Relaxed structures: ScZrSnC

In ScZrSnC, every Sc atom was replaced by Ti, Y or Hf. Each began in the structure of ScZrSnC, and the atoms and the lattice relaxed within its symmetry.

ScZrSnC (P63mc), relaxed in SOGGA (VASP):
{"group": "P6_3mc", "cell": {"a": 3.328, "c": 14.622}, "sites": [["C", "2a", 0, 0, 0.4163], ["Sc", "2b", "1/3", "2/3", 0.0007], ["Sn", "2b", "1/3", "2/3", 0.668], ["Zr", "2b", "1/3", "2/3", 0.3337]]}

ScZrSnC (P63mc), relaxed in rVV10 (VASP):
{"group": "P6_3mc", "cell": {"a": 3.397, "c": 14.819}, "sites": [["C", "2a", 0, 0, 0.4167], ["Sc", "2b", "1/3", "2/3", 0.0004], ["Sn", "2b", "1/3", "2/3", 0.6676], ["Zr", "2b", "1/3", "2/3", 0.334]]}

ScZrSnC (P63mc), relaxed in TPSS (VASP):
{"group": "P6_3mc", "cell": {"a": 3.366, "c": 14.729}, "sites": [["C", "2a", 0, 0, 0.4164], ["Sc", "2b", "1/3", "2/3", 0.0007], ["Sn", "2b", "1/3", "2/3", 0.6681], ["Zr", "2b", "1/3", "2/3", 0.3335]]}

ScZrSnC (P63mc), relaxed in HSE06 (our DFT code):
{"group": "P6_3mc", "cell": {"a": 3.361, "c": 14.69}, "sites": [["C", "2a", 0, 0, 0.4163], ["Sc", "2b", "1/3", "2/3", 0], ["Sn", "2b", "1/3", "2/3", 0.6687], ["Zr", "2b", "1/3", "2/3", 0.3337]]}

TiZrSnC (P63mc), relaxed in PBEsol (our DFT code):
{"group": "P6_3mc", "cell": {"a": 3.242, "c": 14.128}, "sites": [["C", "2a", 0, 0, 0.4252], ["Sn", "2b", "1/3", "2/3", 0.6602], ["Ti", "2b", "1/3", "2/3", 0.9998], ["Zr", "2b", "1/3", "2/3", 0.3334]]}

TiZrSnC (P63mc), relaxed in SOGGA (VASP):
{"group": "P6_3mc", "cell": {"a": 3.23, "c": 14.118}, "sites": [["C", "2a", 0, 0, 0.4252], ["Sn", "2b", "1/3", "2/3", 0.6602], ["Ti", "2b", "1/3", "2/3", 0.0001], ["Zr", "2b", "1/3", "2/3", 0.3332]]}

TiZrSnC (P63mc), relaxed in rVV10 (VASP):
{"group": "P6_3mc", "cell": {"a": 3.302, "c": 14.318}, "sites": [["C", "2a", 0, 0, 0.4255], ["Sn", "2b", "1/3", "2/3", 0.66], ["Ti", "2b", "1/3", "2/3", 0.9994], ["Zr", "2b", "1/3", "2/3", 0.3336]]}

TiZrSnC (P63mc), relaxed in TPSS (VASP):
{"group": "P6_3mc", "cell": {"a": 3.265, "c": 14.215}, "sites": [["C", "2a", 0, 0, 0.4252], ["Sn", "2b", "1/3", "2/3", 0.6602], ["Ti", "2b", "1/3", "2/3", 0.0002], ["Zr", "2b", "1/3", "2/3", 0.333]]}

TiZrSnC (P63mc), relaxed in HSE06 (our DFT code):
{"group": "P6_3mc", "cell": {"a": 3.258, "c": 14.133}, "sites": [["C", "2a", 0, 0, 0.4254], ["Sn", "2b", "1/3", "2/3", 0.6601], ["Ti", "2b", "1/3", "2/3", 0.9995], ["Zr", "2b", "1/3", "2/3", 0.3336]]}

YZrSnC (P63mc), relaxed in PBEsol (our DFT code):
{"group": "P6_3mc", "cell": {"a": 3.437, "c": 15.163}, "sites": [["C", "2a", 0, 0, 0.4081], ["Sn", "2b", "1/3", "2/3", 0.6745], ["Y", "2b", "1/3", "2/3", 0.0033], ["Zr", "2b", "1/3", "2/3", 0.3328]]}

YZrSnC (P63mc), relaxed in SOGGA (VASP):
{"group": "P6_3mc", "cell": {"a": 3.424, "c": 15.146}, "sites": [["C", "2a", 0, 0, 0.4082], ["Sn", "2b", "1/3", "2/3", 0.6744], ["Y", "2b", "1/3", "2/3", 0.0033], ["Zr", "2b", "1/3", "2/3", 0.3327]]}

YZrSnC (P63mc), relaxed in rVV10 (VASP):
{"group": "P6_3mc", "cell": {"a": 3.502, "c": 15.346}, "sites": [["C", "2a", 0, 0, 0.408], ["Sn", "2b", "1/3", "2/3", 0.6742], ["Y", "2b", "1/3", "2/3", 0.0034], ["Zr", "2b", "1/3", "2/3", 0.3329]]}

YZrSnC (P63mc), relaxed in TPSS (VASP):
{"group": "P6_3mc", "cell": {"a": 3.468, "c": 15.252}, "sites": [["C", "2a", 0, 0, 0.4081], ["Sn", "2b", "1/3", "2/3", 0.6745], ["Y", "2b", "1/3", "2/3", 0.0035], ["Zr", "2b", "1/3", "2/3", 0.3326]]}

YZrSnC (P63mc), relaxed in HSE06 (our DFT code):
{"group": "P6_3mc", "cell": {"a": 3.466, "c": 15.197}, "sites": [["C", "2a", 0, 0, 0.4081], ["Sn", "2b", "1/3", "2/3", 0.6748], ["Y", "2b", "1/3", "2/3", 0.0031], ["Zr", "2b", "1/3", "2/3", 0.3327]]}

HfZrSnC (P63mc), relaxed in PBEsol (our DFT code):
{"group": "P6_3mc", "cell": {"a": 3.32, "c": 14.478}, "sites": [["C", "2a", 0, 0, 0.4194], ["Hf", "2b", "1/3", "2/3", 0.0018], ["Sn", "2b", "1/3", "2/3", 0.6659], ["Zr", "2b", "1/3", "2/3", 0.3314]]}

HfZrSnC (P63mc), relaxed in SOGGA (VASP):
{"group": "P6_3mc", "cell": {"a": 3.307, "c": 14.474}, "sites": [["C", "2a", 0, 0, 0.4195], ["Hf", "2b", "1/3", "2/3", 0.0019], ["Sn", "2b", "1/3", "2/3", 0.6659], ["Zr", "2b", "1/3", "2/3", 0.3313]]}

HfZrSnC (P63mc), relaxed in rVV10 (VASP):
{"group": "P6_3mc", "cell": {"a": 3.381, "c": 14.681}, "sites": [["C", "2a", 0, 0, 0.4198], ["Hf", "2b", "1/3", "2/3", 0.0014], ["Sn", "2b", "1/3", "2/3", 0.6659], ["Zr", "2b", "1/3", "2/3", 0.3315]]}

HfZrSnC (P63mc), relaxed in TPSS (VASP):
{"group": "P6_3mc", "cell": {"a": 3.339, "c": 14.583}, "sites": [["C", "2a", 0, 0, 0.4197], ["Hf", "2b", "1/3", "2/3", 0.002], ["Sn", "2b", "1/3", "2/3", 0.6658], ["Zr", "2b", "1/3", "2/3", 0.3311]]}

HfZrSnC (P63mc), relaxed in HSE06 (our DFT code):
{"group": "P6_3mc", "cell": {"a": 3.349, "c": 14.491}, "sites": [["C", "2a", 0, 0, 0.419], ["Hf", "2b", "1/3", "2/3", 0.0014], ["Sn", "2b", "1/3", "2/3", 0.6662], ["Zr", "2b", "1/3", "2/3", 0.332]]}

TiZrSnC (P63mc), held on the lattice of ScZrSnC, relaxed in r2SCAN (our DFT code):
{"group": "P6_3mc", "cell": {"a": 3.374, "c": 14.711}, "sites": [["C", "2a", 0, 0, 0.4243], ["Sn", "2b", "1/3", "2/3", 0.6609], ["Ti", "2b", "1/3", "2/3", 0.9965], ["Zr", "2b", "1/3", "2/3", 0.3369]]}

TiZrSnC (P63mc), held on the lattice of ScZrSnC, relaxed in PBEsol (our DFT code):
{"group": "P6_3mc", "cell": {"a": 3.337, "c": 14.635}, "sites": [["C", "2a", 0, 0, 0.4243], ["Sn", "2b", "1/3", "2/3", 0.6608], ["Ti", "2b", "1/3", "2/3", 0.9966], ["Zr", "2b", "1/3", "2/3", 0.3368]]}

TiZrSnC (P63mc), held on the lattice of ScZrSnC, relaxed in SOGGA (VASP):
{"group": "P6_3mc", "cell": {"a": 3.328, "c": 14.622}, "sites": [["C", "2a", 0, 0, 0.4244], ["Sn", "2b", "1/3", "2/3", 0.6608], ["Ti", "2b", "1/3", "2/3", 0.9969], ["Zr", "2b", "1/3", "2/3", 0.3366]]}

TiZrSnC (P63mc), held on the lattice of ScZrSnC, relaxed in rVV10 (VASP):
{"group": "P6_3mc", "cell": {"a": 3.397, "c": 14.819}, "sites": [["C", "2a", 0, 0, 0.4247], ["Sn", "2b", "1/3", "2/3", 0.6607], ["Ti", "2b", "1/3", "2/3", 0.9962], ["Zr", "2b", "1/3", "2/3", 0.3369]]}

TiZrSnC (P63mc), held on the lattice of ScZrSnC, relaxed in TPSS (VASP):
{"group": "P6_3mc", "cell": {"a": 3.366, "c": 14.729}, "sites": [["C", "2a", 0, 0, 0.4243], ["Sn", "2b", "1/3", "2/3", 0.6609], ["Ti", "2b", "1/3", "2/3", 0.9968], ["Zr", "2b", "1/3", "2/3", 0.3365]]}

TiZrSnC (P63mc), held on the lattice of ScZrSnC, relaxed in HSE06 (our DFT code):
{"group": "P6_3mc", "cell": {"a": 3.361, "c": 14.691}, "sites": [["C", "2a", 0, 0, 0.4246], ["Sn", "2b", "1/3", "2/3", 0.6607], ["Ti", "2b", "1/3", "2/3", 0.9965], ["Zr", "2b", "1/3", "2/3", 0.3369]]}
